W2MoO6 (P-31m)

W2MoO6 was built from Ta2MoO6 (P-31m) by replacing Ta by W.

Structure relaxed by r2SCAN in our DFT code. Also run on that structure: RPA@r2SCAN (VASP). Relaxed separately: the hybrid HSE06 (our DFT code).

Computing times, on virtual CPUs of a shared AMD EPYC server
Method | k-points | One run
r2SCAN (our DFT code) | 7×7×7 | 28 s on 1 CPU
r2SCAN (VASP) | 7×7×7 | not given
revTPSS (VASP) | 7×7×7 | not given
HSE03 (our DFT code) | 7×7×7 | 38 s on 4 CPUs
HSE06 (our DFT code) | 7×7×7 | 35 s on 4 CPUs
RPA@r2SCAN (VASP) | n/a | not given
PBEsol+DMFT (w2dynamics) | 10×10×8 | not given
One run is the wall time to compute the 9-atom cell from scratch, at fixed geometry with those k-points, plus any analysis of its bands, orbitals and charges, which differs between methods. The RPA's time for a cell covers about twenty starts of its program, on the primitive cell and several k-meshes, which count as one run. DMFT's k-points and times are for primitive cells, which can have fewer atoms, and one run covers its bands and all the iterations of its loop.

A machine-learned potential finds that this structure, once disturbed, distorts and gains at least 15 meV per atom. The RPA's numerical error is about 5 meV per atom in a crystal with a clear gap and 15 in one without (40 in a magnetic metal), or at times three times that, so it doesn't resolve smaller differences. HSE06 tends to make a metal's bands too wide and its moments too large, so a GGA is often nearer to measurement. The density of states is a broadened average over interpolated bands, and can be 20% or more from the value at the Fermi level itself. A review of the runs doubts the density of states, as the average over energy may be far from the value at the Fermi level itself, and can even change the other way.

The crystal is trigonal (P-31m). Its primitive cell in POSCAR format:
W2MoO6
1.0
4.8022 0 0
-2.4011 4.1588 0
0 0 4.8613
O Mo W
6 1 2
Direct
0.3227 0 0.2557
0.6773 0 0.7443
0 0.3227 0.2557
0 0.6773 0.7443
0.6773 0.6773 0.2557
0.3227 0.3227 0.7443
0 0 0.5
0.3333 0.6667 0
0.6667 0.3333 0

Property | Method and value
Formation energy (eV/atom) | r2SCAN gives −1.942, HSE06 gives −1.687, RPA@r2SCAN gives −1.836
Volume per atom (Å³) | r2SCAN gives 10.79, HSE06 gives 10.61
Density of states at E_F (states/eV per atom) | r2SCAN gives 0.41, HSE06 gives 0.21

It has no band gap in r2SCAN, and the states at the Fermi level are mainly Mo d and W d. It has none in HSE03 or HSE06 either. VdW-DF2 in the program VASP disagrees on the volume per atom, giving 11.72 Å³. PBEsol+U in our DFT code has no result, as its electronic state failed the program's own checks. The machine-learned potential MACE-MPA-0 has no result, as it relaxes the crystal to another structure. Dynamical mean-field theory (PBEsol+DMFT in w2dynamics; U = 3.7 eV and J = 0.53 eV on Mo d; a static U of 8 eV on O p) describes the paramagnet at 600 K. Such results depend on U and J, and some true Mott insulators stay metals. The paramagnet is a Fermi liquid. It has a mass enhancement of 1.5 and unscreened d moments of up to 0.7 μB.